Tetragonal Co2Tc2O7 from first principles

The starting structure is that of Tc2Cd2O7 (Fd-3m), with Cd replaced by Co.

Method
VASP relaxed the atoms and the lattice in PBE+U, with PBE PAW potentials (O, Co, Tc_pv), a 520 eV cutoff, Gaussian smearing of 0.05 eV, U = 3.32 eV on Co d and 4×4×4 k-points along the computed cell's own vectors. r2SCAN was run once at that geometry, with no U, from the same starting spins. The spins are collinear and spin–orbit coupling is left out, so no moment has an orbital part. An atom's moment is the part within a sphere round it, so the atoms' moments needn't add up to the cell's. In a test, such moments on V to Ni lay typically 0.2 to 0.4 μB from measured ordered moments. In a test, a search of spin orders like the one below ended with antiparallel spins for three in four known antiferromagnets, and with parallel ones for seven in eight ferromagnets.

Computing times, on virtual CPUs of a shared server
Method | k-points | Work | Runs | Total CPU time
PBE+U (VASP) | 4×4×4 | 1 cell of 22 atoms, relaxed | 20 | 9.1 h
r2SCAN (VASP) | 4×4×4 | 1 cell of 22 atoms, fixed geometry | 1 | 67 min
A total includes any relaxation, mostly from another method's geometry, and further runs for band edges, spin states, other properties or references, whose cells and meshes can differ.

A machine-learned potential finds that the relaxed structure, once disturbed, distorts and gains about 42 meV per atom or more. The relaxed crystal lies within 0.1 Å of the higher symmetry Fd-3m. In a test of crystals so near a higher symmetry, about one in twenty had stopped over 1 meV per atom short of its minimum. In a metal, r2SCAN tends to overstate moments. The PBE+U formation energy is against the pure elements, each relaxed by the same method but with no U on Co. It includes the fitted corrections of Wang et al. (2021) that the Materials Project uses: −0.687 eV for each O and −1.638 eV for each Co. In a test on known compounds, such values lay typically 0.05 eV per atom from measured enthalpies, and over 0.18 in one case of ten. It doesn't show whether the crystal is stable against other compounds.

Structure
The crystal is tetragonal (I41/amd). Its 22-atom cell in JSON:
{"lattice_angstrom": [[0.0, 4.9823, 5.0117], [4.9823, 0.0, 5.0117], [4.9823, 4.9823, 0.0]], "species": ["O", "O", "O", "O", "O", "O", "O", "O", "O", "O", "O", "O", "O", "O", "Co", "Co", "Co", "Co", "Tc", "Tc", "Tc", "Tc"], "fractional": [[0.2042, 0.2042, 0.7958], [0.7958, 0.7958, 0.2042], [0.1993, 0.8007, 0.1993], [0.8007, 0.1993, 0.8007], [0.8007, 0.1993, 0.1993], [0.1993, 0.8007, 0.8007], [0.0458, 0.0458, 0.4542], [0.4542, 0.4542, 0.0458], [0.0507, 0.4493, 0.0507], [0.4493, 0.0507, 0.4493], [0.4493, 0.0507, 0.0507], [0.0507, 0.4493, 0.4493], [0.75, 0.75, 0.75], [0.5, 0.5, 0.5], [0.125, 0.625, 0.625], [0.625, 0.125, 0.625], [0.625, 0.625, 0.125], [0.625, 0.625, 0.625], [0.625, 0.125, 0.125], [0.125, 0.625, 0.125], [0.125, 0.125, 0.625], [0.125, 0.125, 0.125]]}

Spin moments in μB, in the same order of atoms:
PBE+U: 0.01 0.01 0.01 0.01 0.01 0.01 0.01 0.01 0.01 0.01 0.01 0.01 0.00 0.00 2.72 2.72 −2.72 −2.72 1.22 1.22 −1.00 −1.00
r2SCAN: 0.03 0.00 0.01 0.01 0.01 0.01 0.03 0.00 0.01 0.01 0.01 0.01 0.01 0.01 2.69 2.69 −2.68 −2.68 1.60 1.60 −1.19 −1.19

Results
Net spin moment of the 22-atom cell: PBE+U gives 0.58 μB, r2SCAN gives 1.05 μB
Formation energy: PBE+U gives −1.554 eV/atom
Volume: PBE+U gives 11.31 Å³ per atom

In PBE+U the state given has antiparallel spins that don't cancel, and no gap or one of under 0.1 eV. Its spins started with sizes of 4 μB on Co and 2 μB on Tc. The crystal was first relaxed from a start with parallel spins, and two other patterns of signs were then tried at that geometry. The lower lay 28 meV per atom of Co or Tc below the first state, so it was relaxed in its turn and is the one given. The first had parallel spins, with a net moment of 16.96 μB for this cell. An order that wasn't tried may lie lower. The relaxation kept the symmetry of the atoms and their starting spins. Any distortions of under 0.02 Å were then averaged out. The crystal started in the space group Fd-3m and ended in I41/amd. That change may belong to this one state at 0 K, and need not be seen in a sample.